Relaxed structures: Zr2Co2Sn

In Zr2Co2Sn, every Co atom was replaced by Fe or Ni. Each began in the structure of Zr2Co2Sn, and the atoms and the lattice relaxed within its symmetry.

Zr2Co2Sn (Cmmm), relaxed in PBEsol (our DFT code):
{"group": "Cmmm", "cell": {"a": 3.856, "b": 13.379, "c": 3.298}, "sites": [["Co", "4j", 0, 0.3097, 0.5], ["Sn", "2c", 0, 0.5, 0.5], ["Zr", "4i", 0, 0.1469, 0]]}

Zr2Co2Sn (Cmmm), relaxed in SOGGA (VASP):
{"group": "Cmmm", "cell": {"a": 3.847, "b": 13.33, "c": 3.287}, "sites": [["Co", "4j", 0, 0.3092, 0.5], ["Sn", "2c", 0, 0.5, 0.5], ["Zr", "4i", 0, 0.1462, 0]]}

Zr2Co2Sn (Cmmm), relaxed in AM05 (VASP):
{"group": "Cmmm", "cell": {"a": 3.848, "b": 13.385, "c": 3.294}, "sites": [["Co", "4j", 0, 0.3101, 0.5], ["Sn", "2c", 0, 0.5, 0.5], ["Zr", "4i", 0, 0.147, 0]]}

Zr2Co2Sn (Cmmm), relaxed in HSE06 (our DFT code) (doubtful: it relaxed to a cell whose proportions differ from the given one's by over 8%):
{"group": "Cmmm", "cell": {"a": 4.065, "b": 13.445, "c": 3.146}, "sites": [["Co", "4j", 0, 0.3088, 0.5], ["Sn", "2c", 0, 0.5, 0.5], ["Zr", "4i", 0, 0.147, 0]]}

Zr2Ni2Sn (Cmmm), relaxed in SOGGA (VASP):
{"group": "Cmmm", "cell": {"a": 3.979, "b": 13.039, "c": 3.277}, "sites": [["Ni", "4j", 0, 0.3033, 0.5], ["Sn", "2c", 0, 0.5, 0.5], ["Zr", "4i", 0, 0.1407, 0]]}

Zr2Ni2Sn (Cmmm), relaxed in AM05 (VASP):
{"group": "Cmmm", "cell": {"a": 3.986, "b": 13.067, "c": 3.287}, "sites": [["Ni", "4j", 0, 0.3033, 0.5], ["Sn", "2c", 0, 0.5, 0.5], ["Zr", "4i", 0, 0.1411, 0]]}

Zr2Ni2Sn (Cmmm), relaxed in HSE06 (our DFT code):
{"group": "Cmmm", "cell": {"a": 4.02, "b": 13.125, "c": 3.302}, "sites": [["Ni", "4j", 0, 0.304, 0.5], ["Sn", "2c", 0, 0.5, 0.5], ["Zr", "4i", 0, 0.1421, 0]]}
